Crystal record: In2Al5N6As (R3m)

In2Al5N6As was built from In2Al5P6As (R3m; itself made from AlP by substitution) by replacing P by N.

How was it computed?
VASP relaxed the cell in r2SCAN, with PBE PAW potentials (N, Al, As, In_d), a 520 eV cutoff, Gaussian smearing of 0.02 eV. That geometry also served for TASK (VASP). A copy was also relaxed with PBEsol (VASP).

Computing times, on virtual CPUs of a shared Intel Xeon server
Method | k-points | One run
r2SCAN (VASP) | 8×8×8 | 3.2 min on 4 CPUs
PBEsol (VASP) | 8×8×8 | 3.2 min on 2 CPUs
TASK (VASP) | 8×8×8 | 46 min on 1 CPU
HSE06 (VASP) | 4×4×4 | 8.4 min on 16 CPUs
PBE0-1/3 (VASP) | 4×4×4 | 17 min on 16 CPUs
One run is the wall time to compute the 14-atom cell from scratch, at fixed geometry with those k-points, plus any analysis of its bands, orbitals and charges, which differs between methods.

Optical values are for the mean permittivity over polarisations, from direct transitions, broadened by 0.1 eV or more, and lack excitons, local fields and phonons. They have a k-mesh of their own (12×12×12), which can leave them a few per cent off. Free electrons have Gaussian fillings of 0.2 eV here, and an assumed damping of 0.1 eV. In tests on transparent crystals, the index at 589 nm was typically 11% too high in PBEsol and 6% too high in r2SCAN. In tests on known metals, the reflectance of orange or red light was typically 5 points off, but up to 30 in coloured ones such as copper and gold. In tests on known crystals, the index and extinction at 193 nm were typically 0.1 off, and at times 0.6. TASK is a meta-GGA for band gaps, whose exchange depends strongly on the kinetic energy density, with LDA correlation.

What does the calculation predict?
Property | Method and value
Formation energy (eV/atom) | r2SCAN gives −0.874, PBEsol gives −0.754
Volume per atom (Å³) | r2SCAN gives 13.24, PBEsol gives 13.20
Reflectance at 589 nm (%) | r2SCAN gives 14.9, PBEsol gives 15.8, TASK gives 12.2
Refractive index at 589 nm | r2SCAN gives 2.18, PBEsol gives 2.14, TASK gives 2.03
Extinction coefficient at 193 nm | r2SCAN gives 1.46, PBEsol gives 1.62, TASK gives 1.31

It has no band gap in r2SCAN.

Where are the atoms?
The crystal is trigonal (R3m). Its primitive cell in POSCAR format:
In2Al5N6As
1.0
0.2877 -2.8485 -1.6529
0 0 -3.3059
19.3841 2.9169 1.6529
Al N As In
5 6 1 2
Direct
0.9989 0.9989 0.9968
0.5724 0.5724 0.7171
0.8636 0.8636 0.5909
0.1551 0.1551 0.4654
0.7076 0.7076 0.1229
0.3228 0.3228 0.9683
0.6039 0.6039 0.8116
0.8956 0.8956 0.6867
0.187 0.187 0.5609
0.7393 0.7393 0.218
0.0311 0.0311 0.0932
0.4661 0.4661 0.3983
0.2856 0.2856 0.8568
0.4211 0.4211 0.2632